Relaxed structures: ScGe2SbSe5

The amount of Cl in ScGe2SbSe5 was varied, by putting it in place of one Se atom (next to 3 Sc) in cells of 36 and 9 atoms. In each cell the atoms and the lattice relaxed.

ScGe2SbSe5 (P3m1), relaxed in r2SCAN+rVV10 (VASP):
{"group": "P3m1", "cell": {"a": 3.945, "c": 15.987}, "sites": [["Ge", "1b", "1/3", "2/3", 0.8979], ["Ge", "1c", "2/3", "1/3", 0.1018], ["Sb", "1a", 0, 0, 0.3227], ["Sc", "1a", 0, 0, 0.6821], ["Se", "1a", 0, 0, 0.9934], ["Se", "1b", "1/3", "2/3", 0.1963], ["Se", "1b", "1/3", "2/3", 0.5984], ["Se", "1c", "2/3", "1/3", 0.4191], ["Se", "1c", "2/3", "1/3", 0.7883]]}

ScGe2SbSe5 (P3m1), relaxed in optB88-vdW (Quantum ESPRESSO):
{"group": "P3m1", "cell": {"a": 3.983, "c": 16.085}, "sites": [["Ge", "1b", "1/3", "2/3", 0.8966], ["Ge", "1c", "2/3", "1/3", 0.1026], ["Sb", "1a", 0, 0, 0.3255], ["Sc", "1a", 0, 0, 0.6805], ["Se", "1a", 0, 0, 0.9925], ["Se", "1b", "1/3", "2/3", 0.1975], ["Se", "1b", "1/3", "2/3", 0.5975], ["Se", "1c", "2/3", "1/3", 0.4225], ["Se", "1c", "2/3", "1/3", 0.7848]]}

Cl substituting for Se (next to 3 Sc) in ScGe2SbSe5 (P3m1), 5% Cl, relaxed in r2SCAN+rVV10 (VASP):
{"group": "P3m1", "cell": {"a": 7.858, "c": 16.219}, "sites": [["Cl", "1a", 0, 0, 0.605], ["Ge", "1a", 0, 0, 0.8963], ["Ge", "1c", "2/3", "1/3", 0.103], ["Ge", "3d", 0.0012, 0.5006, 0.902], ["Ge", "3d", 0.1661, 0.3321, 0.105], ["Sb", "1b", "1/3", "2/3", 0.3262], ["Sb", "3d", 0.3343, 0.1672, 0.3257], ["Sc", "1b", "1/3", "2/3", 0.6821], ["Sc", "3d", 0.3432, 0.1716, 0.6838], ["Se", "1a", 0, 0, 0.1941], ["Se", "1b", "1/3", "2/3", 0.9905], ["Se", "1c", "2/3", "1/3", 0.4205], ["Se", "1c", "2/3", "1/3", 0.7824], ["Se", "3d", 0.0007, 0.5004, 0.1943], ["Se", "3d", 0.1647, 0.3294, 0.782], ["Se", "3d", 0.1655, 0.3311, 0.4201], ["Se", "3d", 0.3337, 0.1668, 0.9906], ["Se", "3d", 0.5005, 0.0009, 0.5966]]}

Cl substituting for Se (next to 3 Sc) in ScGe2SbSe5 (P3m1), 5% Cl, relaxed in rev-vdW-DF2 (VASP):
{"group": "P3m1", "cell": {"a": 7.886, "c": 16.211}, "sites": [["Cl", "1a", 0, 0, 0.6037], ["Ge", "1a", 0, 0, 0.8962], ["Ge", "1c", "2/3", "1/3", 0.1034], ["Ge", "3d", 0.0017, 0.5009, 0.9], ["Ge", "3d", 0.166, 0.332, 0.1053], ["Sb", "1b", "1/3", "2/3", 0.3274], ["Sb", "3d", 0.3344, 0.1672, 0.327], ["Sc", "1b", "1/3", "2/3", 0.6806], ["Sc", "3d", 0.3433, 0.1716, 0.6819], ["Se", "1a", 0, 0, 0.1964], ["Se", "1b", "1/3", "2/3", 0.9904], ["Se", "1c", "2/3", "1/3", 0.4239], ["Se", "1c", "2/3", "1/3", 0.7804], ["Se", "3d", 0.0005, 0.5002, 0.1965], ["Se", "3d", 0.165, 0.33, 0.7801], ["Se", "3d", 0.1657, 0.3314, 0.4233], ["Se", "3d", 0.3332, 0.1666, 0.9905], ["Se", "3d", 0.5005, 0.0009, 0.5946]]}

Cl substituting for Se (next to 3 Sc) in ScGe2SbSe5 (P3m1), 20% Cl, relaxed in r2SCAN+rVV10 (VASP) (doubtful: two programs disagree under rev-vdW-DF2):
9
Lattice="3.7168 0 0 -1.8584 3.2188 0 0 0 19.4107" pbc="T T T"
Ge 1.858 1.073 2.227
Se 0 2.146 3.636
Sb 0 0 6.787
Se 1.858 1.073 8.509
Cl 0 2.146 11.664
Sc 0 0 13.207
Se 1.858 1.073 14.673
Ge 0 2.146 17.473
Se 0 0 18.878

Cl substituting for Se (next to 3 Sc) in ScGe2SbSe5 (P3m1), 20% Cl, relaxed in rev-vdW-DF2 (VASP) (doubtful: it relaxed to a cell whose proportions differ from the given one's by over 8%):
9
Lattice="3.7873 0 0 -1.8936 3.2799 0 0 0 18.0053" pbc="T T T"
Ge 1.894 1.093 1.99
Se 0 2.187 3.449
Sb 0 0 6.013
Se 1.894 1.093 7.734
Cl 0 2.187 10.809
Sc 0 0 12.311
Se 1.894 1.093 13.799
Ge 0 2.187 16.242
Se 0 0 17.679

Cl substituting for Se (next to 3 Sc) in ScGe2SbSe5 (P3m1), 20% Cl, relaxed in optB88-vdW (Quantum ESPRESSO):
9
Lattice="3.7963 0 0 -1.8981 3.2877 0 0 0 18.4928" pbc="T T T"
Ge 1.898 1.096 2.074
Se 0 2.192 3.504
Sb 0 0 6.282
Se 1.898 1.096 8.004
Cl 0 2.192 11.107
Sc 0 0 12.62
Se 1.898 1.096 14.087
Ge 0 2.192 16.682
Se 0 0 18.104
